Relaxed structures: Mg5RhAg

In Mg5RhAg, one Ag atom in 4 was replaced by Au or Pb. All runs used one cell of 28 atoms, in which the atoms and the lattice relaxed.

Au substituting for Ag in Mg5RhAg (P4/mmm), 1 in 4, relaxed in r2SCAN:
{"group": "I4/mmm", "cell": {"a": 9.123, "c": 13.133}, "sites": [["Ag", "2a", 0, 0, 0], ["Ag", "4c", 0, 0.5, 0], ["Au", "2b", 0, 0, 0.5], ["Mg", "8h", 0.2485, 0.2485, 0], ["Mg", "16n", 0, 0.2449, 0.3593], ["Mg", "16n", 0, 0.2528, 0.1443], ["Rh", "8f", 0.25, 0.25, 0.25]]}

Au substituting for Ag in Mg5RhAg (P4/mmm), 1 in 4, relaxed in PBEsol:
{"group": "I4/mmm", "cell": {"a": 9.064, "c": 13.175}, "sites": [["Ag", "2b", 0, 0, 0.5], ["Ag", "4c", 0, 0.5, 0], ["Au", "2a", 0, 0, 0], ["Mg", "8h", 0.2491, 0.2491, 0.5], ["Mg", "16n", 0, 0.2455, 0.1416], ["Mg", "16n", 0, 0.2524, 0.3558], ["Rh", "8f", 0.25, 0.25, 0.25]]}

Au substituting for Ag in Mg5RhAg (P4/mmm), 1 in 4, relaxed in HSE06:
{"group": "I4/mmm", "cell": {"a": 9.139, "c": 13.221}, "sites": [["Ag", "2a", 0, 0, 0], ["Ag", "4c", 0, 0.5, 0], ["Au", "2b", 0, 0, 0.5], ["Mg", "8h", 0.2489, 0.2489, 0], ["Mg", "16n", 0, 0.2442, 0.358], ["Mg", "16n", 0, 0.2533, 0.1456], ["Rh", "8f", 0.25, 0.25, 0.25]]}

Pb substituting for Ag in Mg5RhAg (P4/mmm), 1 in 4, relaxed in r2SCAN:
{"group": "I4/mmm", "cell": {"a": 9.063, "c": 13.64}, "sites": [["Ag", "2a", 0, 0, 0], ["Ag", "4c", 0, 0.5, 0], ["Mg", "8h", 0.2486, 0.2486, 0], ["Mg", "16n", 0, 0.2481, 0.144], ["Mg", "16n", 0, 0.2561, 0.3526], ["Pb", "2b", 0, 0, 0.5], ["Rh", "8f", 0.25, 0.25, 0.25]]}

Pb substituting for Ag in Mg5RhAg (P4/mmm), 1 in 4, relaxed in PBEsol:
{"group": "I4/mmm", "cell": {"a": 9.025, "c": 13.629}, "sites": [["Ag", "2b", 0, 0, 0.5], ["Ag", "4c", 0, 0.5, 0], ["Mg", "8h", 0.2486, 0.2486, 0.5], ["Mg", "16n", 0, 0.2474, 0.356], ["Mg", "16n", 0, 0.2579, 0.1477], ["Pb", "2a", 0, 0, 0], ["Rh", "8f", 0.25, 0.25, 0.25]]}

Pb substituting for Ag in Mg5RhAg (P4/mmm), 1 in 4, relaxed in HSE06:
{"group": "I4/mmm", "cell": {"a": 9.057, "c": 13.798}, "sites": [["Ag", "2a", 0, 0, 0], ["Ag", "4c", 0, 0.5, 0], ["Mg", "8h", 0.2483, 0.2483, 0], ["Mg", "16n", 0, 0.2499, 0.1462], ["Mg", "16n", 0, 0.2534, 0.3518], ["Pb", "2b", 0, 0, 0.5], ["Rh", "8f", 0.25, 0.25, 0.25]]}
